Relaxed structures: SrZrO3

The amount of Na in SrZrO3 was varied, by putting it in place of one Sr atom in cells of 40 and 20 atoms. In each cell the atoms and the lattice relaxed.

SrZrO3 (Pnma), relaxed in PBE (VASP):
{"group": "Pnma", "cell": {"a": 5.882, "b": 8.264, "c": 5.83}, "sites": [["O", "4c", 0.0188, 0.75, 0.0742], ["O", "8d", 0.2153, 0.5392, 0.7151], ["Sr", "4c", 0.0304, 0.25, 0.4931], ["Zr", "4a", 0, 0, 0]]}

Na substituting for Sr in SrZrO3 (Pnma), 12.5% Na, spin-polarized, relaxed in PBE (VASP):
40
Lattice="-5.8781 0 -5.8259 5.8763 0 -5.8241 -0.0009 -8.2645 -5.825" pbc="T T T"
O -1.272 -7.948 -15.815
Sr 0.189 -6.198 -14.609
Zr -2.938 -8.252 -14.541
O -0.041 -6.198 -12.063
Zr -0.039 -8.248 -11.652
Na -2.937 -6.198 -11.651
Zr -0.039 -4.149 -11.652
Sr 3.081 -6.198 -11.614
O 0.115 -2.06 -11.239
O 1.675 -7.975 -10.391
O -4.231 -7.949 -10.374
O -4.231 -4.448 -10.374
O 1.675 -4.422 -10.391
O 4.606 -4.449 -9.989
O -1.208 -8.023 -9.938
O -1.208 -4.374 -9.938
O -2.85 -2.067 -9.164
O 3.027 -2.065 -9.163
Zr -2.933 -8.252 -8.769
Sr 0.164 -6.198 -8.777
Zr -2.933 -4.144 -8.769
Zr 2.94 -4.144 -8.715
Sr -0.168 -2.069 -8.705
O -3.021 -6.198 -8.306
O 2.818 -6.198 -8.334
O -4.585 -3.824 -7.465
O 1.271 -3.809 -7.478
O 1.292 -0.308 -7.464
O -1.67 -3.816 -7.077
O 4.246 -3.747 -7.111
O -1.631 -0.385 -7.112
O 4.208 -0.316 -7.076
O -0.153 -6.198 -6.261
Sr -3.13 -2.096 -5.871
Sr 2.747 -2.036 -5.87
Zr 0.004 -8.255 -5.827
Zr 0.004 -4.142 -5.827
O 0.116 -2.072 -5.415
Sr -0.168 -2.063 -2.88
O 1.272 -0.324 -1.653

Na substituting for Sr in SrZrO3 (Pnma), 25% Na, spin-polarized, relaxed in PBE (VASP):
20
Lattice="0.0014 0 5.8173 5.8726 0 0.0014 0 8.2658 0" pbc="T T T"
O 0.125 6.199 0.389
O 1.655 0.277 1.273
O 1.655 3.856 1.273
O 4.663 0.239 1.71
O 4.663 3.894 1.71
O 2.998 6.199 2.497
Zr 2.951 0.024 2.91
Sr 0.186 2.066 2.864
Zr 2.951 4.108 2.91
Sr 5.718 6.199 2.935
O 2.849 2.066 3.323
O 1.285 4.433 4.175
O 1.285 7.965 4.175
O 4.24 4.52 4.541
O 4.24 7.879 4.541
O 5.756 2.066 5.398
Zr 5.843 0.027 5.81
Na 2.973 2.066 5.805
Zr 5.843 4.106 5.81
Sr 2.736 6.199 5.776

Na substituting for Sr in SrZrO3 (Pnma), 25% Na, spin-polarized, relaxed in r2SCAN+rVV10 (VASP):
20
Lattice="-0.0002 0 5.7665 5.811 0 -0.0002 0 8.1963 0" pbc="T T T"
O 0.129 6.147 0.386
O 1.662 0.293 1.234
O 1.662 3.805 1.234
O 4.636 0.223 1.717
O 4.636 3.875 1.717
O 2.945 6.147 2.476
Sr 0.187 2.049 2.845
Zr 2.923 0.026 2.884
Zr 2.923 4.072 2.884
Sr 5.656 6.147 2.912
O 2.833 2.049 3.316
O 1.254 4.385 4.123
O 1.254 7.909 4.123
O 4.182 4.499 4.512
O 4.182 7.795 4.512
O 5.648 2.049 5.346
Na 2.952 2.049 5.731
Sr 2.7 6.147 5.727
Zr 5.777 0.033 5.758
Zr 5.777 4.066 5.758
